Relaxed structures from a DFT study of Mg on Ga's site in ZnInGaO4 (R3m)

They can include metastable forms and reference structures, such as a clean host or a free molecule. Learned potentials proposed many of the starting structures, and made any amorphous part.

A periodic cell (Ga8In9MgO36Zn9, charge +1), relaxed in DD-RSH-CAM:
63
Lattice="-4.966 -8.6013 0 4.966 -8.6013 0 -1.6553 -4.7785 8.5883" pbc="T T T"
Zn -3.314 -6.024 0.004
Zn -1.405 -2.718 0.006
O -0.051 -15.31 0.539
O -1.737 -12.412 0.546
O -3.294 -9.567 0.54
O -0.053 -9.494 0.547
O 3.302 -9.503 0.539
O -1.598 -6.715 0.521
O 1.653 -6.689 0.548
O 0.05 -3.862 0.521
O 0.858 -11.963 1.2
O 1.697 -14.428 2.35
O 0.089 -11.52 2.35
O 3.413 -11.457 2.348
O 0.02 -17.212 2.48
Ga 0.033 -15.304 2.519
O -1.638 -14.355 2.487
Ga -1.697 -12.469 2.471
O -3.305 -11.465 2.521
Ga -3.302 -9.561 2.512
Ga 3.34 -9.577 2.518
Ga 0.018 -9.498 2.471
O -1.655 -8.607 2.521
O 1.681 -8.607 2.486
Ga -1.64 -6.714 2.524
Ga 1.663 -6.694 2.491
O 0.001 -5.735 2.513
Ga 0.03 -3.824 2.523
Mg 1.834 -12.526 2.769
O -3.3 -15.297 4.431
O -1.583 -12.394 4.389
O 0.011 -9.635 4.389
O -1.629 -18.194 4.461
O 0.044 -15.295 4.462
O -4.97 -12.404 4.482
O -3.319 -9.552 4.48
O -1.674 -6.696 4.483
O 1.697 -12.447 4.644
In -1.637 -14.321 5.441
In 1.653 -8.623 5.439
In 0.008 -17.206 5.526
In -3.29 -11.467 5.491
In -1.646 -8.619 5.49
In 0.009 -5.738 5.493
In 1.666 -14.352 5.62
In 0.026 -11.484 5.578
In 3.331 -11.469 5.62
O -1.671 -16.237 6.506
O -3.284 -13.376 6.519
O -1.644 -10.518 6.539
O 0.011 -7.669 6.518
O -0.04 -13.404 6.589
O 1.657 -10.464 6.588
O -1.602 -4.808 6.619
O -4.951 -10.487 6.653
O -3.324 -7.669 6.654
Zn -1.956 -16.075 8.374
Zn -3.329 -13.363 8.5
Zn -1.632 -10.527 8.52
Zn -0.023 -7.639 8.5
Zn -6.611 -13.385 8.586
Zn -0.021 -13.37 8.556
Zn 1.635 -10.501 8.556

A periodic cell (Ga8In9MgO36Zn9, net moment 1 μB), relaxed in DD-RSH-CAM:
63
Lattice="-4.966 -8.6013 0 4.966 -8.6013 0 -1.6553 -4.7785 8.5883" pbc="T T T"
Zn -1.662 -14.331 0.013
Zn -4.954 -8.609 0.012
Zn 1.648 -8.598 0.013
Zn -1.537 -2.805 0.002
O 1.651 -12.423 0.201
O -0.019 -15.309 0.557
O -1.683 -12.424 0.558
O -3.296 -9.565 0.571
O -0.014 -9.533 0.557
O 3.316 -9.534 0.559
O -1.628 -6.714 0.557
O 1.652 -6.688 0.577
O 0.034 -3.834 0.558
O 1.664 -14.356 2.419
O 0.007 -11.47 2.412
O 3.341 -11.46 2.428
O 0.011 -17.206 2.515
Ga 0.025 -15.29 2.534
O -1.639 -14.334 2.51
Ga -1.631 -12.411 2.531
O -3.3 -11.47 2.535
Ga -3.3 -9.561 2.534
Ga 0.001 -9.582 2.53
Ga 3.325 -9.575 2.535
O -1.648 -8.606 2.534
O 1.663 -8.614 2.509
Ga -1.663 -6.691 2.534
Ga 1.658 -6.69 2.526
O -0.003 -5.73 2.517
Ga 0 -3.813 2.536
Mg 1.674 -12.428 2.779
O -1.645 -18.175 4.488
O -3.305 -15.293 4.466
O 0.023 -15.288 4.487
O -4.976 -12.415 4.485
O -1.626 -12.417 4.479
O -3.312 -9.554 4.486
O 0.009 -9.584 4.479
O -1.671 -6.683 4.484
O 1.662 -12.426 4.671
In 0.004 -17.202 5.533
In -1.65 -14.329 5.519
In -3.302 -11.471 5.516
In -1.648 -8.605 5.516
In 1.653 -8.606 5.519
In 0.001 -5.734 5.519
In 1.66 -14.338 5.608
In 0.001 -11.467 5.609
In 3.317 -11.469 5.606
O -1.665 -16.239 6.571
O -3.311 -13.377 6.568
O -0.031 -13.397 6.628
O -4.954 -10.511 6.605
O -1.664 -10.505 6.593
O 1.657 -10.474 6.628
O -3.306 -7.655 6.607
O -0.002 -7.644 6.568
O -1.616 -4.799 6.629
Zn -1.785 -16.173 8.551
Zn -3.309 -13.381 8.557
Zn -4.962 -10.653 8.585
Zn -1.65 -10.515 8.577
Zn 0 -7.646 8.558

A periodic cell (Ga8In9MgO36Zn9, charge -1), relaxed in DD-RSH-CAM:
63
Lattice="-4.966 -8.6013 0 4.966 -8.6013 0 -1.6553 -4.7785 8.5883" pbc="T T T"
Zn 1.651 -14.326 0.016
Zn 0.009 -11.477 0.02
Zn 3.298 -11.472 0.023
O 1.653 -12.427 0.472
O -0.014 -15.301 0.556
O -1.67 -12.431 0.562
O -3.311 -9.561 0.57
O -0.001 -9.545 0.561
O 3.308 -9.54 0.559
O -1.643 -6.698 0.552
O 1.655 -6.694 0.575
O 0.015 -3.833 0.552
O 0.007 -17.208 2.511
Ga 0.015 -15.301 2.531
O 1.657 -14.42 2.505
O -1.649 -14.338 2.514
Ga -1.651 -12.414 2.53
Mg 1.657 -12.427 2.523
O -3.309 -11.467 2.521
O -0.067 -11.432 2.515
O 3.384 -11.43 2.498
Ga -3.311 -9.559 2.536
Ga -0.008 -9.569 2.529
Ga 3.325 -9.568 2.532
O -1.658 -8.607 2.51
O 1.659 -8.609 2.525
Ga -1.667 -6.696 2.525
Ga 1.657 -6.694 2.531
O 0 -5.735 2.511
Ga -0.001 -3.812 2.527
O -1.651 -18.148 4.494
O -3.31 -15.291 4.478
O -0.011 -15.305 4.492
O -4.954 -12.437 4.486
O -1.669 -12.437 4.489
O -3.312 -9.557 4.486
O 0 -9.546 4.489
O -1.642 -6.699 4.482
O 1.66 -12.427 4.552
In 1.655 -14.33 5.531
In -3.311 -11.471 5.547
In 0.007 -11.477 5.526
In 3.302 -11.475 5.537
In -1.654 -8.598 5.55
In 1.655 -8.601 5.547
In -0.002 -5.739 5.543
In -0.002 -17.2 5.578
In -1.653 -14.34 5.551
O -1.673 -16.24 6.596
O -3.316 -13.385 6.592
O -0.017 -13.384 6.599
O -4.97 -10.526 6.585
O -1.653 -10.514 6.586
O 1.648 -10.496 6.599
O -3.301 -7.637 6.589
O 0.001 -7.642 6.594
O -1.64 -4.79 6.598
Zn -3.312 -13.383 8.584
Zn -0.002 -13.383 8.58
Zn -1.653 -10.517 8.58
Zn 1.655 -10.513 8.584
Zn 0.001 -7.647 8.58
Zn -1.657 -4.781 8.58

A periodic cell (Ga8In9MgO36Zn9, net moment 1 μB), relaxed in DD-RSH-CAM:
63
Lattice="-4.966 -8.6013 0 4.966 -8.6013 0 -1.6553 -4.7785 8.5883" pbc="T T T"
Zn 0.004 -11.479 0.022
Zn 3.303 -11.483 0.03
Zn -4.96 -8.603 0.008
Zn 1.645 -8.604 0.002
O 1.653 -12.463 0.515
O 3.308 -9.544 0.549
O 0.029 -15.275 0.614
O -1.671 -12.434 0.558
O -3.308 -9.557 0.584
O -0.007 -9.546 0.561
O -1.685 -6.677 0.61
O 1.653 -6.695 0.573
O 0.012 -3.837 0.557
O -0.008 -17.22 2.511
Ga -0.093 -15.348 2.547
O 1.653 -14.405 2.526
O -1.676 -14.336 2.513
Ga -1.659 -12.407 2.53
Mg 1.654 -12.334 2.54
O -3.309 -11.467 2.521
O -0.079 -11.425 2.508
O 3.391 -11.424 2.502
Ga -3.31 -9.565 2.537
Ga -0.006 -9.575 2.535
Ga 3.316 -9.573 2.53
O -1.645 -8.617 2.524
O 1.656 -8.613 2.515
Ga -1.563 -6.746 2.542
Ga 1.655 -6.702 2.535
O 0.022 -5.736 2.513
Ga 0.005 -3.806 2.527
O -1.659 -18.142 4.49
O -3.312 -15.297 4.486
O 0.027 -15.275 4.458
O 1.653 -12.467 4.538
O -4.958 -12.445 4.481
O -1.662 -12.444 4.489
O -3.311 -9.55 4.479
O 0.003 -9.545 4.5
O -1.685 -6.669 4.456
In -0.002 -17.2 5.547
In -3.31 -11.474 5.52
In 0.006 -11.477 5.526
In 3.3 -11.477 5.502
In -1.661 -8.603 5.544
In 0 -5.729 5.544
In -1.663 -14.336 5.554
In 1.655 -14.321 5.619
In 1.657 -8.603 5.553
O -1.65 -16.236 6.593
O -3.319 -13.372 6.602
O -0.025 -13.384 6.606
O -4.97 -10.527 6.56
O -1.665 -10.521 6.589
O 1.66 -10.515 6.601
O -3.312 -7.645 6.597
O -0.017 -7.631 6.582
O -1.633 -4.774 6.617
Zn -4.967 -10.501 8.514
Zn -3.314 -13.384 8.582
Zn -1.652 -10.514 8.576
Zn 1.65 -10.51 8.582
Zn -0.004 -7.646 8.576
